Relaxed structures: BiVO4

In BiVO4, one O atom in 24 was replaced by H or Br. All runs used one cell of 36 atoms, in which the atoms and the lattice relaxed.

BiVO4 (I41/amd), relaxed in r2SCAN+rVV10:
{"group": "I4_1/amd", "origin": 2, "cell": {"a": 7.271, "c": 6.434}, "sites": [["Bi", "4a", 0, 0.25, 0.875], ["O", "16h", 0, 0.0683, 0.2058], ["V", "4b", 0, 0.25, 0.375]]}

BiVO4 (I41/amd), relaxed in HISS:
{"group": "I4_1/amd", "origin": 2, "cell": {"a": 7.263, "c": 6.397}, "sites": [["Bi", "4a", 0, 0.25, 0.875], ["O", "16h", 0, 0.0703, 0.2071], ["V", "4b", 0, 0.25, 0.375]]}

H substituting for O in BiVO4 (I41/amd), 1 in 24, spin-polarized, relaxed in HSE06:
36
Lattice="0 7.3348 -0.0271 7.3122 0 0 -3.6561 -3.6315 -9.6388" pbc="T T T"
V 0 0.138 -9.57
Bi 3.656 3.67 -9.626
O -1.311 3.643 -9.124
O 1.311 3.643 -9.124
O -1.362 0.037 -8.582
O 1.362 0.037 -8.582
Bi 3.656 0.037 -8.048
V 0 3.647 -8.038
O 3.656 -2.311 -7.538
O 3.656 2.4 -7.534
O 0 2.325 -6.956
O 0 -2.378 -6.935
V 3.656 3.728 -6.456
Bi 0 0.023 -6.36
O 2.337 0.052 -5.899
O 4.975 0.052 -5.899
O 2.333 3.757 -5.395
O 4.979 3.757 -5.395
V 3.656 0.075 -4.823
Bi 0 3.678 -4.846
O 0 -1.362 -4.298
O 0 1.26 -4.289
O 3.656 1.384 -3.797
O 3.656 -1.245 -3.691
V 0 -0.054 -3.198
Bi 3.656 3.796 -3.208
O 1.318 3.661 -2.697
O 5.994 3.661 -2.697
O 1.316 -0.071 -2.13
O 5.996 -0.071 -2.13
Bi 3.656 -0.188 -1.615
V 0 3.656 -1.617
O 3.656 5.043 -1.276
H 3.656 2.577 -1.163
O 0 2.338 -0.549
O 0 4.969 -0.529

H substituting for O in BiVO4 (I41/amd), 1 in 24, spin-polarized, relaxed in PBEsol:
36
Lattice="0 7.314 -0.0281 7.3062 0 0 -3.6531 -3.6197 -9.617" pbc="T T T"
V 0 0.108 -9.578
Bi 3.653 3.673 -9.623
O -1.318 3.653 -9.121
O 1.318 3.653 -9.121
O -1.353 0.023 -8.568
O 1.353 0.023 -8.568
Bi 3.653 0.039 -8.016
V 0 3.655 -8.023
O 3.653 -2.291 -7.516
O 3.653 2.375 -7.523
O 0 -2.336 -6.909
O 0 2.325 -6.936
Bi 0 0.004 -6.368
V 3.653 3.709 -6.438
O 2.327 0.06 -5.904
O 4.979 0.06 -5.904
O 2.322 3.729 -5.364
O 4.984 3.729 -5.364
V 3.653 0.081 -4.81
Bi 0 3.647 -4.827
O 0 -1.346 -4.295
O 0 1.293 -4.287
O 3.653 1.395 -3.75
O 3.653 -1.244 -3.692
V 0 -0.032 -3.191
Bi 3.653 3.751 -3.21
O 1.326 3.638 -2.7
O 5.98 3.638 -2.7
O 1.326 -0.049 -2.108
O 5.98 -0.049 -2.108
Bi 3.653 -0.145 -1.599
V 0 3.641 -1.611
H 3.653 2.507 -1.183
O 3.653 5.018 -1.247
O 0 2.317 -0.527
O 0 4.968 -0.524

H substituting for O in BiVO4 (I41/amd), 1 in 24, spin-polarized, relaxed in r2SCAN:
36
Lattice="0 7.3169 -0.028 7.3085 0 0 -3.6542 -3.6215 -9.6774" pbc="T T T"
Bi 3.654 3.668 -9.673
V 0 0.123 -9.621
O -1.32 3.644 -9.169
O 1.32 3.644 -9.169
O -1.364 0.033 -8.619
O 1.364 0.033 -8.619
Bi 3.654 0.039 -8.069
V 0 3.65 -8.073
O 3.654 -2.297 -7.566
O 3.654 2.377 -7.561
O 0 -2.344 -6.965
O 0 2.322 -6.98
V 3.654 3.714 -6.478
Bi 0 0.006 -6.399
O 2.328 0.052 -5.932
O 4.981 0.052 -5.932
O 2.322 3.743 -5.408
O 4.987 3.743 -5.408
Bi 0 3.65 -4.858
V 3.654 0.079 -4.843
O 0 -1.356 -4.321
O 0 1.282 -4.306
O 3.654 1.401 -3.804
O 3.654 -1.241 -3.708
V 0 -0.044 -3.211
Bi 3.654 3.771 -3.219
O 1.325 3.644 -2.712
O 5.983 3.644 -2.712
O 1.326 -0.065 -2.132
O 5.983 -0.065 -2.132
Bi 3.654 -0.164 -1.615
V 0 3.641 -1.622
O 3.654 5.033 -1.269
H 3.654 2.55 -1.182
O 0 2.313 -0.546
O 0 4.964 -0.529

H substituting for O in BiVO4 (I41/amd), 1 in 24, spin-polarized, relaxed in r2SCAN+rVV10:
36
Lattice="0 7.2777 -0.029 7.2783 0 0 -3.6392 -3.6008 -9.6657" pbc="T T T"
Bi 3.639 3.651 -9.668
V 0 0.115 -9.614
O -1.318 3.629 -9.161
O 1.318 3.629 -9.161
O -1.361 0.028 -8.609
O 1.361 0.028 -8.609
Bi 3.639 0.041 -8.058
V 0 3.632 -8.066
O 3.639 -2.277 -7.556
O 3.639 2.361 -7.551
O 0 -2.324 -6.956
O 0 2.305 -6.975
V 3.639 3.697 -6.47
Bi 0 0 -6.4
O 2.314 0.057 -5.924
O 4.964 0.057 -5.924
O 2.308 3.726 -5.4
O 4.97 3.726 -5.4
Bi 0 3.624 -4.85
V 3.639 0.082 -4.836
O 0 -1.352 -4.316
O 0 1.283 -4.3
O 3.639 1.4 -3.79
O 3.639 -1.236 -3.704
V 0 -0.042 -3.208
Bi 3.639 3.754 -3.219
O 1.323 3.622 -2.711
O 5.955 3.622 -2.711
O 1.324 -0.064 -2.128
O 5.954 -0.064 -2.128
Bi 3.639 -0.145 -1.61
V 0 3.62 -1.621
O 3.639 5.008 -1.265
H 3.639 2.517 -1.183
O 0 2.294 -0.545
O 0 4.941 -0.53

Br substituting for O in BiVO4 (I41/amd), 1 in 24, spin-polarized, relaxed in HSE06:
36
Lattice="0 7.7751 0.0737 7.2857 0 0 -3.6429 -3.984 -9.8213" pbc="T T T"
Bi 3.643 -3.812 -9.802
V 0 0.441 -9.509
O -1.327 3.627 -9.123
O 1.327 3.627 -9.123
O -1.376 0.479 -8.548
O 1.376 0.479 -8.548
Bi 3.643 0.254 -8.152
V 0 3.714 -8.078
O 3.643 -2.774 -7.795
O 3.643 2.345 -7.551
O 0 -2.716 -7.115
O 0 2.452 -6.858
V 3.643 3.767 -6.556
Bi 0 0.285 -6.327
O 2.32 0.036 -5.954
O 4.966 0.036 -5.954
O 2.333 3.901 -5.488
O 4.953 3.901 -5.488
Bi 0 4.058 -4.969
V 3.643 -0.019 -4.899
O 0 -1.524 -4.384
O 0 1.127 -4.278
O 3.643 -1.442 -3.823
O 3.643 1.238 -3.835
Bi 3.643 4.04 -3.269
V 0 -0.245 -3.249
O 1.318 3.86 -2.734
O 5.968 3.86 -2.734
O 1.322 -0.252 -2.189
O 5.964 -0.252 -2.189
Bi 3.643 -0.433 -1.807
V 0 3.708 -1.663
O 3.643 5.252 -1.339
Br 3.643 2.375 -0.824
O 0 2.258 -0.748
O 0 4.94 -0.485

Br substituting for O in BiVO4 (I41/amd), 1 in 24, spin-polarized, relaxed in PBEsol:
36
Lattice="0 7.5337 0.0256 7.2939 0 0 -3.647 -3.7999 -9.7494" pbc="T T T"
Bi 3.647 3.715 -9.707
V 0 0.518 -9.439
O -1.332 3.534 -9.144
O 1.332 3.534 -9.144
O -1.384 0.465 -8.473
O 1.384 0.465 -8.473
Bi 3.647 0.116 -8.147
V 0 3.679 -8.07
O 3.647 -2.55 -7.71
O 3.647 2.318 -7.608
O 0 -2.482 -7.073
O 0 2.417 -6.861
V 3.647 3.702 -6.559
Bi 0 0.127 -6.332
O 2.323 0.011 -5.967
O 4.971 0.011 -5.967
O 2.33 3.766 -5.455
O 4.964 3.766 -5.455
V 3.647 0.01 -4.892
Bi 0 3.803 -4.904
O 0 -1.392 -4.359
O 0 1.27 -4.303
O 3.647 -1.384 -3.815
O 3.647 1.324 -3.834
Bi 3.647 3.789 -3.354
V 0 -0.097 -3.235
O 1.318 3.747 -2.758
O 5.975 3.747 -2.758
O 1.326 -0.137 -2.155
O 5.968 -0.137 -2.155
Bi 3.647 -0.387 -1.763
V 0 3.691 -1.65
O 3.647 5.071 -1.339
Br 3.647 2.303 -0.798
O 0 2.319 -0.636
O 0 4.995 -0.498

Br substituting for O in BiVO4 (I41/amd), 1 in 24, spin-polarized, relaxed in r2SCAN:
36
Lattice="0 7.6308 0.0483 7.2898 0 0 -3.6449 -3.8779 -9.833" pbc="T T T"
Bi 3.645 -3.799 -9.817
V 0 0.504 -9.518
O -1.337 3.561 -9.17
O 1.337 3.561 -9.17
O -1.387 0.492 -8.551
O 1.387 0.492 -8.551
Bi 3.645 0.18 -8.196
V 0 3.688 -8.111
O 3.645 -2.659 -7.797
O 3.645 2.306 -7.601
O 0 -2.585 -7.118
O 0 2.424 -6.889
V 3.645 3.719 -6.588
Bi 0 0.205 -6.364
O 2.317 0.028 -5.989
O 4.973 0.028 -5.989
O 2.327 3.826 -5.498
O 4.963 3.826 -5.498
Bi 0 3.918 -4.966
V 3.645 0.011 -4.922
O 0 -1.46 -4.394
O 0 1.202 -4.321
O 3.645 1.311 -3.865
O 3.645 -1.401 -3.843
V 0 -0.168 -3.263
Bi 3.645 3.886 -3.329
O 1.322 3.788 -2.76
O 5.968 3.788 -2.76
O 1.327 -0.193 -2.188
O 5.962 -0.193 -2.188
Bi 3.645 -0.407 -1.806
V 0 3.676 -1.667
O 3.645 5.149 -1.358
Br 3.645 2.329 -0.785
O 0 2.253 -0.705
O 0 4.944 -0.492

Br substituting for O in BiVO4 (I41/amd), 1 in 24, spin-polarized, relaxed in r2SCAN+rVV10:
36
Lattice="0 7.5023 0.0258 7.2626 0 0 -3.6313 -3.7841 -9.7975" pbc="T T T"
Bi 3.631 3.725 -9.752
V 0 0.579 -9.479
O -1.333 3.502 -9.168
O 1.333 3.502 -9.168
O -1.39 0.496 -8.516
O 1.39 0.496 -8.516
Bi 3.631 0.119 -8.194
V 0 3.673 -8.107
O 3.631 -2.567 -7.753
O 3.631 2.279 -7.605
O 0 -2.461 -7.105
O 0 2.413 -6.894
V 3.631 3.674 -6.579
Bi 0 0.138 -6.373
O 2.308 -0.002 -5.993
O 4.955 -0.002 -5.993
O 2.313 3.757 -5.485
O 4.949 3.757 -5.485
V 3.631 0 -4.927
Bi 0 3.798 -4.943
O 0 -1.395 -4.384
O 0 1.261 -4.334
O 3.631 1.308 -3.869
O 3.631 -1.391 -3.842
V 0 -0.101 -3.262
Bi 3.631 3.79 -3.338
O 1.318 3.73 -2.761
O 5.944 3.73 -2.761
O 1.324 -0.143 -2.184
O 5.939 -0.143 -2.184
Bi 3.631 -0.369 -1.811
V 0 3.656 -1.66
O 3.631 5.073 -1.374
O 0 2.267 -0.66
Br 3.631 2.298 -0.741
O 0 4.945 -0.5

Br substituting for O in BiVO4 (I41/amd), 1 in 24, spin-polarized, relaxed in HISS:
36
Lattice="0 7.7136 0.0748 7.2367 0 0 -3.6183 -3.954 -9.8164" pbc="T T T"
Bi 3.618 -3.787 -9.788
V 0 0.469 -9.504
O -1.32 3.599 -9.104
O 1.32 3.599 -9.104
O -1.371 0.49 -8.55
O 1.371 0.49 -8.55
Bi 3.618 0.244 -8.156
V 0 3.687 -8.07
O 3.618 -2.769 -7.797
O 3.618 2.311 -7.534
O 0 -2.7 -7.097
O 0 2.424 -6.864
V 3.618 3.731 -6.549
Bi 0 0.271 -6.333
O 2.303 0.038 -5.944
O 4.934 0.038 -5.944
O 2.315 3.874 -5.493
O 4.921 3.874 -5.493
Bi 0 4.019 -4.972
V 3.618 -0.015 -4.902
O 0 -1.53 -4.382
O 0 1.102 -4.29
O 3.618 -1.428 -3.819
O 3.618 1.23 -3.84
V 0 -0.253 -3.257
Bi 3.618 4.017 -3.248
O 1.312 3.832 -2.712
O 5.924 3.832 -2.712
O 1.315 -0.258 -2.208
O 5.922 -0.258 -2.208
Bi 3.618 -0.413 -1.829
V 0 3.677 -1.655
O 3.618 5.227 -1.348
Br 3.618 2.362 -0.793
O 0 2.23 -0.745
O 0 4.896 -0.479
